Relaxed structures: NaLiGa2Se4

A uniaxial stress strained NaLiGa2Se4 along [010]. Positive strain is tensile. Indices refer to the conventional cell of the ordered crystal (C2221). The atoms and the rest of the lattice relaxed, so that the only stress is the imposed one.

NaLiGa2Se4 (C2221), +0.5% uniaxial strain along [010], relaxed in PBEsol:
{"group": "C222_1", "cell": {"a": 9.197, "b": 9.697, "c": 9.16}, "sites": [["Ga", "4a", 0.1782, 0, 0.5], ["Ga", "4b", 0, 0.3145, 0.25], ["Li", "4a", 0.1844, 0, 0], ["Na", "4b", 0, 0.3076, 0.75], ["Se", "8c", 0.0072, 0.1892, 0.4727], ["Se", "8c", 0.2085, 0.4676, 0.2347]]}

NaLiGa2Se4 (C2221), +1% uniaxial strain along [010], relaxed in PBEsol:
{"group": "C222_1", "cell": {"a": 9.204, "b": 9.746, "c": 9.132}, "sites": [["Ga", "4a", 0.1781, 0, 0.5], ["Ga", "4b", 0, 0.314, 0.25], ["Li", "4a", 0.1839, 0, 0], ["Na", "4b", 0, 0.3089, 0.75], ["Se", "8c", 0.0073, 0.1884, 0.4729], ["Se", "8c", 0.2079, 0.4671, 0.2349]]}

NaLiGa2Se4 (C2221), +1.5% uniaxial strain along [010], relaxed in PBEsol:
{"group": "C222_1", "cell": {"a": 9.209, "b": 9.794, "c": 9.104}, "sites": [["Ga", "4a", 0.178, 0, 0.5], ["Ga", "4b", 0, 0.3134, 0.25], ["Li", "4a", 0.1835, 0, 0], ["Na", "4b", 0, 0.3102, 0.75], ["Se", "8c", 0.0074, 0.1877, 0.4732], ["Se", "8c", 0.2073, 0.4666, 0.2351]]}

NaLiGa2Se4 (C2221), +1.5% uniaxial strain along [010], other dimensions held, relaxed in PBEsol:
{"group": "C222_1", "cell": {"a": 9.19, "b": 9.794, "c": 9.189}, "sites": [["Ga", "4a", 0.1784, 0, 0.5], ["Ga", "4b", 0, 0.3131, 0.25], ["Li", "4a", 0.1836, 0, 0], ["Na", "4b", 0, 0.3083, 0.75], ["Se", "8c", 0.008, 0.1884, 0.4724], ["Se", "8c", 0.2078, 0.4665, 0.234]]}
